Relaxed structures: CuGeO3

In CuGeO3, a fraction x of the Ge atoms was replaced by Sn. Every composition used one cell of 10 atoms with 2 of these sites, and the atoms and the lattice relaxed.

CuGeO3 (Pmma), spin-polarized, relaxed in r2SCAN+D3(BJ) (VASP):
{"group": "Pmma", "cell": {"a": 8.19, "b": 2.945, "c": 4.841}, "sites": [["Cu", "2a", 0, 0, 0], ["Ge", "2f", 0.25, 0.5, 0.4356], ["O", "2e", 0.25, 0, 0.6425], ["O", "4j", 0.0764, 0.5, 0.2255]]}

CuGeO3 (Pmma), spin-polarized, relaxed in rev-vdW-DF2 (VASP):
{"group": "Pmma", "cell": {"a": 8.277, "b": 2.972, "c": 4.922}, "sites": [["Cu", "2a", 0, 0, 0], ["Ge", "2f", 0.25, 0.5, 0.4292], ["O", "2e", 0.25, 0, 0.6348], ["O", "4j", 0.0747, 0.5, 0.2236]]}

Cu2SnGeO6 (Pmm2), relaxed in rev-vdW-DF2 (VASP):
{"group": "Pmm2", "cell": {"a": 3.096, "b": 7.918, "c": 5.011}, "sites": [["Cu", "2g", 0, 0.2545, 0.0122], ["Ge", "1d", 0.5, 0.5, 0.4517], ["O", "1a", 0, 0, 0.29], ["O", "1b", 0, 0.5, 0.639], ["O", "2h", 0.5, 0.1944, 0.7913], ["O", "2h", 0.5, 0.3185, 0.2386], ["Sn", "1c", 0.5, 0, 0.5353]]}

CuSnO3 (Pmma), spin-polarized, unstable to distortion according to a learned potential, relaxed in rev-vdW-DF2 (VASP):
{"group": "Pmma", "cell": {"a": 6.777, "b": 3.501, "c": 4.997}, "sites": [["Cu", "2a", 0, 0, 0], ["O", "2e", 0.25, 0, 0.7775], ["O", "4j", 0.047, 0.5, 0.2475], ["Sn", "2f", 0.25, 0.5, 0.5567]]}
